Relaxed structures: Zr5Te4

In Zr5Te4, one Zr atom in 15 (7-fold site) was replaced by Mg or Lu. All runs used one cell of 27 atoms, in which the atoms and the lattice relaxed.

Mg substituting for Zr (7-fold site) in Zr5Te4 (I4/m), 1 in 15, relaxed in r2SCAN:
27
Lattice="-5.4852 -5.387 -5.8825 -5.4594 5.3613 5.8825 -5.4594 5.3613 -5.8825" pbc="T T T"
Zr -10.937 -0.023 -7.886
Te -7.932 0.555 -7.843
Te -11.517 3.01 -7.823
Te -6.11 -2.361 -5.883
Zr -8.927 -1.459 -5.883
Zr -9.518 2.037 -5.883
Te -8.522 4.822 -5.883
Zr -5.475 5.358 -5.883
Zr -6.878 3.294 -4.029
Zr -4.147 -3.331 -3.899
Zr -10.937 -0.023 -3.879
Te -7.932 0.555 -3.922
Te -11.517 3.01 -3.942
Zr -14.294 3.915 -3.948
Zr -7.537 6.794 -3.892
Zr -2.078 1.433 -1.991
Zr -9.606 2.031 -1.983
Te -4.876 2.342 -2.038
Te -8.451 4.732 -1.973
Zr -8.835 -1.446 -1.935
Zr -12.338 8.655 -1.853
Te -7.936 0.595 0
Mg -6.766 3.343 0
Zr -7.5 6.752 0
Te -10.306 7.672 0
Te -4.876 2.342 2.038
Te -8.451 4.732 1.973

Mg substituting for Zr (7-fold site) in Zr5Te4 (I4/m), 1 in 15, relaxed in PBEsol:
27
Lattice="-5.3705 -5.343 -5.7589 -5.3638 5.3365 5.7589 -5.3638 5.3365 -5.7589" pbc="T T T"
Zr -10.733 -0.007 -7.716
Te -7.734 0.544 -7.678
Te -11.273 3.019 -7.675
Te -5.951 -2.312 -5.759
Zr -8.744 -1.44 -5.759
Zr -9.321 2.028 -5.759
Te -8.408 4.809 -5.759
Zr -5.367 5.335 -5.759
Zr -6.777 3.291 -3.924
Zr -14.029 3.908 -3.851
Zr -3.994 -3.3 -3.848
Zr -10.733 -0.007 -3.802
Te -7.734 0.544 -3.84
Te -11.273 3.019 -3.843
Zr -7.404 6.76 -3.832
Te -4.814 2.316 -1.982
Zr -8.665 -1.428 -1.908
Zr -2.041 1.424 -1.927
Zr -9.358 2.036 -1.911
Te -8.368 4.775 -1.946
Zr -12.141 8.627 -1.835
Te -7.715 0.538 0
Mg -6.728 3.348 0
Zr -7.374 6.736 0
Te -10.148 7.627 0
Te -8.368 4.775 1.946
Te -4.814 2.316 1.982

Mg substituting for Zr (7-fold site) in Zr5Te4 (I4/m), 1 in 15, relaxed in HSE03:
27
Lattice="-5.4419 -5.3805 -5.8266 -5.4179 5.3565 5.8266 -5.4179 5.3565 -5.8266" pbc="T T T"
Zr -10.854 -0.023 -7.815
Te -7.862 0.544 -7.77
Te -11.414 2.999 -7.758
Te -6.046 -2.354 -5.827
Zr -8.849 -1.465 -5.827
Zr -9.431 2.038 -5.827
Te -8.464 4.817 -5.827
Zr -5.43 5.351 -5.827
Zr -6.846 3.284 -3.975
Zr -4.076 -3.313 -3.881
Te -7.862 0.544 -3.883
Te -11.414 2.999 -3.895
Zr -14.179 3.904 -3.905
Zr -7.483 6.793 -3.869
Zr -10.854 -0.023 -3.838
Zr -2.065 1.436 -1.958
Te -4.847 2.339 -2.017
Te -8.412 4.762 -1.961
Zr -8.761 -1.453 -1.922
Zr -9.494 2.043 -1.945
Zr -12.264 8.641 -1.852
Te -7.857 0.556 0
Mg -6.752 3.345 0
Zr -7.449 6.761 0
Te -10.242 7.67 0
Te -4.847 2.339 2.017
Te -8.412 4.762 1.961

Mg substituting for Zr (7-fold site) in Zr5Te4 (I4/m), 1 in 15, relaxed in HSE06:
27
Lattice="-5.4407 -5.3753 -5.8216 -5.4135 5.3479 5.8216 -5.4135 5.3479 -5.8216" pbc="T T T"
Zr -10.848 -0.026 -7.811
Te -7.862 0.539 -7.764
Te -11.406 2.992 -7.751
Te -6.043 -2.352 -5.822
Zr -8.845 -1.47 -5.822
Zr -9.422 2.036 -5.822
Te -8.456 4.811 -5.822
Zr -5.427 5.341 -5.822
Zr -6.845 3.276 -3.97
Zr -4.076 -3.307 -3.878
Te -7.862 0.539 -3.879
Te -11.406 2.992 -3.892
Zr -14.168 3.89 -3.903
Zr -7.477 6.787 -3.865
Zr -10.848 -0.026 -3.832
Zr -2.064 1.439 -1.957
Te -4.845 2.333 -2.017
Te -8.404 4.754 -1.959
Zr -8.755 -1.458 -1.918
Zr -9.489 2.041 -1.944
Zr -12.258 8.624 -1.851
Te -7.856 0.553 0
Mg -6.744 3.337 0
Zr -7.443 6.754 0
Te -10.237 7.656 0
Te -4.845 2.333 2.017
Te -8.404 4.754 1.959

Lu substituting for Zr (7-fold site) in Zr5Te4 (I4/m), 1 in 15, relaxed in r2SCAN:
27
Lattice="-5.5076 -5.4303 -5.8558 -5.4596 5.3824 5.8558 -5.4596 5.3824 -5.8558" pbc="T T T"
Zr -10.956 -0.028 -7.844
Te -7.932 0.544 -7.811
Te -11.542 3.007 -7.796
Te -6.099 -2.393 -5.856
Zr -8.901 -1.456 -5.856
Zr -9.535 2.039 -5.856
Te -8.51 4.819 -5.856
Zr -5.471 5.374 -5.856
Zr -6.882 3.296 -3.962
Zr -4.136 -3.365 -3.881
Zr -10.956 -0.028 -3.867
Te -7.932 0.544 -3.9
Te -11.542 3.007 -3.916
Zr -14.337 3.906 -3.909
Zr -7.525 6.812 -3.893
Zr -2.066 1.429 -1.963
Zr -9.596 2.017 -1.974
Te -4.868 2.36 -1.988
Te -8.484 4.783 -1.976
Zr -8.877 -1.477 -1.947
Zr -12.342 8.678 -1.893
Te -7.966 0.523 0
Lu -6.875 3.259 0
Zr -7.514 6.796 0
Te -10.323 7.712 0
Te -4.868 2.36 1.988
Te -8.484 4.783 1.976

Lu substituting for Zr (7-fold site) in Zr5Te4 (I4/m), 1 in 15, relaxed in PBEsol:
27
Lattice="-5.4171 -5.373 -5.7323 -5.3826 5.3386 5.7323 -5.3826 5.3386 -5.7323" pbc="T T T"
Zr -10.791 -0.019 -7.672
Te -7.769 0.529 -7.647
Te -11.353 3.01 -7.635
Te -5.977 -2.337 -5.732
Zr -8.756 -1.44 -5.732
Zr -9.377 2.023 -5.732
Te -8.422 4.791 -5.732
Zr -5.388 5.332 -5.732
Zr -6.801 3.276 -3.861
Zr -4.032 -3.327 -3.806
Zr -10.791 -0.019 -3.793
Te -7.769 0.529 -3.818
Te -11.353 3.01 -3.829
Zr -14.125 3.884 -3.824
Zr -7.42 6.757 -3.82
Zr -8.742 -1.454 -1.908
Zr -2.037 1.418 -1.913
Zr -9.415 2.011 -1.927
Te -4.813 2.317 -1.94
Te -8.413 4.781 -1.939
Zr -12.183 8.615 -1.871
Te -7.794 0.503 0
Lu -6.807 3.255 0
Zr -7.418 6.745 0
Te -10.199 7.63 0
Te -4.813 2.317 1.94
Te -8.413 4.781 1.939

Lu substituting for Zr (7-fold site) in Zr5Te4 (I4/m), 1 in 15, relaxed in HSE03:
27
Lattice="-5.4891 -5.4169 -5.8051 -5.4338 5.3616 5.8051 -5.4338 5.3616 -5.8051" pbc="T T T"
Zr -10.91 -0.035 -7.784
Te -7.9 0.527 -7.746
Te -11.486 2.99 -7.729
Te -6.065 -2.379 -5.805
Zr -8.86 -1.469 -5.805
Zr -9.486 2.033 -5.805
Te -8.473 4.801 -5.805
Zr -5.445 5.351 -5.805
Zr -4.109 -3.344 -3.852
Te -7.9 0.527 -3.864
Te -11.486 2.99 -3.881
Zr -6.865 3.267 -3.922
Zr -14.272 3.873 -3.878
Zr -7.49 6.795 -3.868
Zr -10.91 -0.035 -3.827
Zr -9.543 2.017 -1.953
Te -4.846 2.347 -1.976
Te -8.456 4.784 -1.968
Zr -8.838 -1.489 -1.927
Zr -2.056 1.433 -1.937
Zr -12.299 8.629 -1.883
Te -7.933 0.493 0
Lu -6.859 3.236 0
Zr -7.484 6.778 0
Te -10.287 7.676 0
Te -4.846 2.347 1.976
Te -8.456 4.784 1.968

Lu substituting for Zr (7-fold site) in Zr5Te4 (I4/m), 1 in 15, relaxed in HSE06:
27
Lattice="-5.4903 -5.411 -5.8012 -5.4291 5.3498 5.8012 -5.4291 5.3498 -5.8012" pbc="T T T"
Zr -10.906 -0.039 -7.782
Te -7.903 0.52 -7.741
Te -11.478 2.982 -7.724
Te -6.065 -2.375 -5.801
Zr -8.861 -1.477 -5.801
Zr -9.479 2.03 -5.801
Te -8.465 4.792 -5.801
Zr -5.441 5.338 -5.801
Zr -4.112 -3.337 -3.85
Te -7.903 0.52 -3.861
Te -11.478 2.982 -3.879
Zr -6.863 3.254 -3.922
Zr -14.265 3.852 -3.876
Zr -7.482 6.786 -3.865
Zr -10.906 -0.039 -3.821
Zr -9.541 2.012 -1.951
Te -4.845 2.338 -1.978
Te -8.445 4.773 -1.967
Zr -8.836 -1.498 -1.925
Zr -2.053 1.436 -1.936
Zr -12.292 8.603 -1.879
Te -7.934 0.485 0
Lu -6.853 3.222 0
Zr -7.475 6.767 0
Te -10.28 7.654 0
Te -4.845 2.338 1.978
Te -8.445 4.773 1.967
